Relaxed structures: LuIr

In LuIr, every Lu atom was replaced by Y, Zr or Hf. Each began in the structure of LuIr, and the atoms and the lattice relaxed within its symmetry.

LuIr (Pm-3m), relaxed in rVV10 (VASP):
{"group": "Pm-3m", "cell": {"a": 3.387}, "sites": [["Ir", "1a", 0, 0, 0], ["Lu", "1b", 0.5, 0.5, 0.5]]}

LuIr (Pm-3m), relaxed in BLYP (SIESTA):
{"group": "Pm-3m", "cell": {"a": 3.404}, "sites": [["Ir", "1a", 0, 0, 0], ["Lu", "1b", 0.5, 0.5, 0.5]]}

YIr (Pm-3m), relaxed in rVV10 (VASP):
{"group": "Pm-3m", "cell": {"a": 3.458}, "sites": [["Ir", "1a", 0, 0, 0], ["Y", "1b", 0.5, 0.5, 0.5]]}

YIr (Pm-3m), relaxed in BLYP (SIESTA):
{"group": "Pm-3m", "cell": {"a": 3.476}, "sites": [["Ir", "1a", 0, 0, 0], ["Y", "1b", 0.5, 0.5, 0.5]]}

ZrIr (Pm-3m), unstable to distortion according to a learned potential, relaxed in r2SCAN (VASP):
{"group": "Pm-3m", "cell": {"a": 3.297}, "sites": [["Ir", "1a", 0, 0, 0], ["Zr", "1b", 0.5, 0.5, 0.5]]}

ZrIr (Pm-3m), unstable to distortion according to a learned potential, relaxed in PBEsol (GPAW):
{"group": "Pm-3m", "cell": {"a": 3.266}, "sites": [["Ir", "1a", 0, 0, 0], ["Zr", "1b", 0.5, 0.5, 0.5]]}

ZrIr (Pm-3m), unstable to distortion according to a learned potential, relaxed in rVV10 (VASP):
{"group": "Pm-3m", "cell": {"a": 3.337}, "sites": [["Ir", "1a", 0, 0, 0], ["Zr", "1b", 0.5, 0.5, 0.5]]}

ZrIr (Pm-3m), unstable to distortion according to a learned potential, relaxed in LAK (VASP):
{"group": "Pm-3m", "cell": {"a": 3.332}, "sites": [["Ir", "1a", 0, 0, 0], ["Zr", "1b", 0.5, 0.5, 0.5]]}

ZrIr (Pm-3m), unstable to distortion according to a learned potential, relaxed in BLYP (SIESTA):
{"group": "Pm-3m", "cell": {"a": 3.35}, "sites": [["Ir", "1a", 0, 0, 0], ["Zr", "1b", 0.5, 0.5, 0.5]]}

HfIr (Pm-3m), unstable to distortion according to a learned potential, relaxed in rVV10 (VASP):
{"group": "Pm-3m", "cell": {"a": 3.312}, "sites": [["Hf", "1b", 0.5, 0.5, 0.5], ["Ir", "1a", 0, 0, 0]]}

HfIr (Pm-3m), unstable to distortion according to a learned potential, relaxed in LAK (VASP):
{"group": "Pm-3m", "cell": {"a": 3.293}, "sites": [["Hf", "1b", 0.5, 0.5, 0.5], ["Ir", "1a", 0, 0, 0]]}

HfIr (Pm-3m), unstable to distortion according to a learned potential, relaxed in BLYP (SIESTA):
{"group": "Pm-3m", "cell": {"a": 3.324}, "sites": [["Hf", "1b", 0.5, 0.5, 0.5], ["Ir", "1a", 0, 0, 0]]}

YIr (Pm-3m), held on the lattice of LuIr, relaxed in r2SCAN (VASP):
{"group": "Pm-3m", "cell": {"a": 3.342}, "sites": [["Ir", "1a", 0, 0, 0], ["Y", "1b", 0.5, 0.5, 0.5]]}

YIr (Pm-3m), held on the lattice of LuIr, relaxed in PBEsol (GPAW):
{"group": "Pm-3m", "cell": {"a": 3.314}, "sites": [["Ir", "1a", 0, 0, 0], ["Y", "1b", 0.5, 0.5, 0.5]]}

YIr (Pm-3m), held on the lattice of LuIr, relaxed in rVV10 (VASP):
{"group": "Pm-3m", "cell": {"a": 3.387}, "sites": [["Ir", "1a", 0, 0, 0], ["Y", "1b", 0.5, 0.5, 0.5]]}

YIr (Pm-3m), held on the lattice of LuIr, relaxed in LAK (VASP):
{"group": "Pm-3m", "cell": {"a": 3.376}, "sites": [["Ir", "1a", 0, 0, 0], ["Y", "1b", 0.5, 0.5, 0.5]]}

YIr (Pm-3m), held on the lattice of LuIr, relaxed in BLYP (SIESTA):
{"group": "Pm-3m", "cell": {"a": 3.404}, "sites": [["Ir", "1a", 0, 0, 0], ["Y", "1b", 0.5, 0.5, 0.5]]}
